Relaxed structures: ZnAl3C3

The amount of Cd in ZnAl3C3 was varied, by putting it in place of one Zn atom in cells of 49 and 28 atoms. In each cell the atoms and the lattice relaxed.

Cd substituting for Zn in ZnAl3C3 (R3m), 14.3% Cd, relaxed in PBEsol:
{"group": "R3", "cell": {"a": 8.952, "c": 24.997}, "sites": [["Al", "3a", 0, 0, 0.1243], ["Al", "3a", 0, 0, 0.7034], ["Al", "3a", 0, 0, 0.8708], ["Al", "9b", 0.0465, 0.2367, 0.7939], ["Al", "9b", 0.0472, 0.2376, 0.5369], ["Al", "9b", 0.0491, 0.2423, 0.3709], ["Al", "9b", 0.1413, 0.7142, 0.8677], ["Al", "9b", 0.143, 0.7143, 0.1259], ["Al", "9b", 0.147, 0.719, 0.703], ["C", "3a", 0, 0, 0.0058], ["C", "3a", 0, 0, 0.2078], ["C", "3a", 0, 0, 0.7827], ["C", "9b", 0.0461, 0.2369, 0.6723], ["C", "9b", 0.0476, 0.2384, 0.45], ["C", "9b", 0.0482, 0.2387, 0.8811], ["C", "9b", 0.1385, 0.7158, 0.0097], ["C", "9b", 0.1422, 0.7142, 0.2146], ["C", "9b", 0.1425, 0.7158, 0.7819], ["Cd", "3a", 0, 0, 0.2926], ["Zn", "9b", 0.0496, 0.2379, 0.9613], ["Zn", "9b", 0.1429, 0.7121, 0.2948]]}

Cd substituting for Zn in ZnAl3C3 (R3m), 25% Cd, relaxed in PBEsol:
{"group": "R3m", "cell": {"a": 6.772, "c": 25.205}, "sites": [["Al", "3a", 0, 0, 0.1297], ["Al", "3a", 0, 0, 0.295], ["Al", "3a", 0, 0, 0.8744], ["Al", "9b", 0.0007, 0.5003, 0.874], ["Al", "9b", 0.0028, 0.5014, 0.1323], ["Al", "9b", 0.1689, 0.3377, 0.6294], ["C", "3a", 0, 0, 0.2161], ["C", "3a", 0, 0, 0.7918], ["C", "3a", 0, 0, 0.9941], ["C", "9b", 0.0012, 0.5006, 0.2177], ["C", "9b", 0.007, 0.5035, 0.9905], ["C", "9b", 0.167, 0.3339, 0.1187], ["Cd", "3a", 0, 0, 0.7076], ["Zn", "9b", 0.1679, 0.3358, 0.0386]]}
